Relaxed structures: ScAuSn

In ScAuSn, every Sn atom was replaced by Si or Ge. Each began in the structure of ScAuSn, and the atoms and the lattice relaxed within its symmetry.

ScAuSn (F-43m), relaxed in AM05 (VASP):
{"group": "F-43m", "cell": {"a": 6.418}, "sites": [["Au", "4c", 0.25, 0.25, 0.25], ["Sc", "4a", 0, 0, 0], ["Sn", "4b", 0, 0, 0.5]]}

ScAuSn (F-43m), relaxed in MS2 (GPAW):
{"group": "F-43m", "cell": {"a": 6.434}, "sites": [["Au", "4c", 0.25, 0.25, 0.25], ["Sc", "4a", 0, 0, 0], ["Sn", "4b", 0, 0, 0.5]]}

ScAuSi (F-43m), relaxed in r2SCAN (VASP):
{"group": "F-43m", "cell": {"a": 6.162}, "sites": [["Au", "4c", 0.25, 0.25, 0.25], ["Sc", "4a", 0, 0, 0], ["Si", "4b", 0, 0, 0.5]]}

ScAuSi (F-43m), relaxed in AM05 (VASP):
{"group": "F-43m", "cell": {"a": 6.113}, "sites": [["Au", "4c", 0.25, 0.25, 0.25], ["Sc", "4a", 0, 0, 0], ["Si", "4b", 0, 0, 0.5]]}

ScAuSi (F-43m), relaxed in MS2 (GPAW):
{"group": "F-43m", "cell": {"a": 6.152}, "sites": [["Au", "4c", 0.25, 0.25, 0.25], ["Sc", "4a", 0, 0, 0], ["Si", "4b", 0, 0, 0.5]]}

ScAuGe (F-43m), relaxed in AM05 (VASP):
{"group": "F-43m", "cell": {"a": 6.196}, "sites": [["Au", "4c", 0.25, 0.25, 0.25], ["Ge", "4b", 0, 0, 0.5], ["Sc", "4a", 0, 0, 0]]}

ScAuGe (F-43m), relaxed in MS2 (GPAW):
{"group": "F-43m", "cell": {"a": 6.215}, "sites": [["Au", "4c", 0.25, 0.25, 0.25], ["Ge", "4b", 0, 0, 0.5], ["Sc", "4a", 0, 0, 0]]}

ScAuGe (F-43m), held on the lattice of ScAuSn, relaxed in r2SCAN (VASP):
{"group": "F-43m", "cell": {"a": 6.469}, "sites": [["Au", "4c", 0.25, 0.25, 0.25], ["Ge", "4b", 0, 0, 0.5], ["Sc", "4a", 0, 0, 0]]}

ScAuGe (F-43m), held on the lattice of ScAuSn, relaxed in AM05 (VASP):
{"group": "F-43m", "cell": {"a": 6.418}, "sites": [["Au", "4c", 0.25, 0.25, 0.25], ["Ge", "4b", 0, 0, 0.5], ["Sc", "4a", 0, 0, 0]]}

ScAuGe (F-43m), held on the lattice of ScAuSn, relaxed in MS2 (GPAW):
{"group": "F-43m", "cell": {"a": 6.434}, "sites": [["Au", "4c", 0.25, 0.25, 0.25], ["Ge", "4b", 0, 0, 0.5], ["Sc", "4a", 0, 0, 0]]}
